Crystal record: NbRu7 (P-6m2)

This crystal was derived from MoRu7 (P-6m2; itself made from Ru by substitution) by replacing Mo by Nb.

Method
Structure relaxed by r2SCAN in a DFT program. Relaxed separately: the hybrid HSE06 and PBEsol.

Computing times, on virtual CPUs of a shared AMD EPYC server
Method | k-points | One run
r2SCAN | 15×15×2 | 81 s on 1 CPU
PBEsol | 15×15×2 | 45 s on 1 CPU
r2SCAN+D3(BJ) | 15×15×2 | 35 s on 1 CPU
HSE06 | 12×12×2 | 44 s on 6 CPUs
One run is the wall time to compute the 8-atom cell from scratch, at fixed geometry with those k-points, plus any analysis of its bands, orbitals and charges, which differs between methods.

The resistivity is only the part that phonons cause in a perfect, ordered crystal, by the Boltzmann equation with harmonic phonons and no thermal expansion. In tests, half of 74 compounds measured 1.1 to 2 times r2SCAN's value, or 1.2 to 2.1 times PBEsol's, in part from their defects. A quarter measured more, carbides often several times as much, and a few about a third less than was computed. The mean over directions is the inverse of the mean conductivity, and is near a polycrystal's value. HSE06 tends to make a metal's bands too wide and its moments too large, so a GGA is often nearer to measurement.

Structure
The crystal is hexagonal (P-6m2). Its primitive cell in POSCAR format:
NbRu7
1.0
2.7247 0 0
-1.3623 2.3597 0
0 0 17.452
Nb Ru
1 7
Direct
0.6667 0.3333 0
0.3333 0.6667 0.6223
0.6667 0.3333 0.7429
0.3333 0.6667 0.8637
0.3333 0.6667 0.1363
0.6667 0.3333 0.2571
0.3333 0.6667 0.3777
0.6667 0.3333 0.5

Stability
At 0 K, r2SCAN finds no imaginary vibration in a supercell of 400 atoms, though the machine-learned potential SevenNet-0 finds it unstable, with imaginary vibration at the zone centre (down to 34i cm⁻¹). In r2SCAN it is unstable against its elements.

Properties
Method | Formation energy (eV/atom) | Volume per atom (Å³) | Resistivity from phonons at 300 K (mean over directions), in μΩ cm | Bulk modulus (GPa)
r2SCAN | 0.025 | 14.03 | 17.0 | n/a
HSE06 | 0.026 | 13.74 | n/a | n/a
PBEsol | 0.026 | 13.82 | 13.9 | 313

It has no band gap in r2SCAN, and the states at the Fermi level are mainly Ru d. It has none in HSE06 either.